Relaxed structures: Zn4ScAlO7

In Zn4ScAlO7, every Zn atom was replaced by Mg or Cd. Each began in the structure of Zn4ScAlO7, and the atoms and the lattice relaxed within its symmetry.

Mg4ScAlO7 (P63/mmc), relaxed in PBEsol (VASP):
{"group": "P6_3/mmc", "cell": {"a": 3.251, "c": 32.065}, "sites": [["Al", "2d", "1/3", "2/3", 0.75], ["Mg", "4e", 0, 0, 0.1743], ["Mg", "4f", "1/3", "2/3", 0.5932], ["O", "2b", 0, 0, 0.25], ["O", "4e", 0, 0, 0.113], ["O", "4f", "1/3", "2/3", 0.532], ["O", "4f", "1/3", "2/3", 0.6921], ["Sc", "2a", 0, 0, 0]]}

Cd4ScAlO7 (P63/mmc), relaxed in PBEsol (VASP):
{"group": "P6_3/mmc", "cell": {"a": 3.395, "c": 35.889}, "sites": [["Al", "2d", "1/3", "2/3", 0.75], ["Cd", "4e", 0, 0, 0.1738], ["Cd", "4f", "1/3", "2/3", 0.5877], ["O", "2b", 0, 0, 0.25], ["O", "4e", 0, 0, 0.1129], ["O", "4f", "1/3", "2/3", 0.5267], ["O", "4f", "1/3", "2/3", 0.6984], ["Sc", "2a", 0, 0, 0]]}

Cd4ScAlO7 (P63/mmc), held on the lattice of Zn4ScAlO7, relaxed in r2SCAN (VASP):
{"group": "P6_3/mmc", "cell": {"a": 3.224, "c": 32.729}, "sites": [["Al", "2d", "1/3", "2/3", 0.75], ["Cd", "4e", 0, 0, 0.1726], ["Cd", "4f", "1/3", "2/3", 0.5873], ["O", "2b", 0, 0, 0.25], ["O", "4e", 0, 0, 0.1114], ["O", "4f", "1/3", "2/3", 0.5261], ["O", "4f", "1/3", "2/3", 0.6972], ["Sc", "2a", 0, 0, 0]]}

Cd4ScAlO7 (P63/mmc), held on the lattice of Zn4ScAlO7, relaxed in PBEsol (VASP):
{"group": "P6_3/mmc", "cell": {"a": 3.219, "c": 32.713}, "sites": [["Al", "2d", "1/3", "2/3", 0.75], ["Cd", "4e", 0, 0, 0.1723], ["Cd", "4f", "1/3", "2/3", 0.5869], ["O", "2b", 0, 0, 0.25], ["O", "4e", 0, 0, 0.1111], ["O", "4f", "1/3", "2/3", 0.5258], ["O", "4f", "1/3", "2/3", 0.6969], ["Sc", "2a", 0, 0, 0]]}
